Monoclinic Na2CoSnO4 from first principles

The starting structure is that of NaFeO2 (R-3m), with Fe replaced by equal parts of Co and Sn in one ordered arrangement.

Method
VASP relaxed the cell in PBE, with PBE PAW potentials (O, Na_pv, Co, Sn_d), a 520 eV cutoff, Gaussian smearing of 0.1 eV. That geometry also served for PBEsol (GPAW). A copy was also relaxed with the machine-learned potential PET-OMat-S.

Computing times, on virtual CPUs of a shared server
Method | k-points | One run
PBE (VASP) | 11×11×6 | not given
PBEsol (GPAW) | 11×11×6 | 9 min on 8 CPUs
PET-OMat-S | n/a | under 1 s on 1 CPU
One run is the wall time to compute the 8-atom cell from scratch, at fixed geometry with those k-points, plus any analysis of its bands, orbitals and charges, which differs between methods.

The spins were started parallel, and another order may lie lower.

Properties
Property | Method and value
Band gap (eV) | PBE gives 0.34, PBEsol gives 0.00
Formation energy (eV/atom) | PBE gives −1.442
Spin moment per atom (μB) | PBE gives 0.37, PBEsol gives 0.38
Volume per atom (Å³) | PBE gives 11.80, PET-OMat-S gives 11.82
Bulk modulus (GPa) | PET-OMat-S gives 98

In PBE the valence edge is mainly Co d; the conduction edge is mainly Co d.

Stability
At 0 K, PET-OMat-S finds no imaginary vibration in a supercell of 64 atoms.

Structure
data_Na2CoSnO4
_symmetry_space_group_name_H-M 'C2/m'
_symmetry_Int_Tables_number 12
_cell_length_a 10.991
_cell_length_b 3.148
_cell_length_c 5.539
_cell_angle_alpha 90
_cell_angle_beta 99.83
_cell_angle_gamma 90
loop_
_atom_site_label
_atom_site_fract_x
_atom_site_fract_y
_atom_site_fract_z
O1 0.1076 0 0.8827
O2 0.5991 0 0.3583
Na1 0.2549 0 0.2643
Co1 0 0 0.5
Sn1 0 0.5 0

Na has 6 O at 2.41 to 2.45 Å; Co has 6 O at 2.14 to 2.24 Å; Sn has 6 O at 2.09 to 2.14 Å.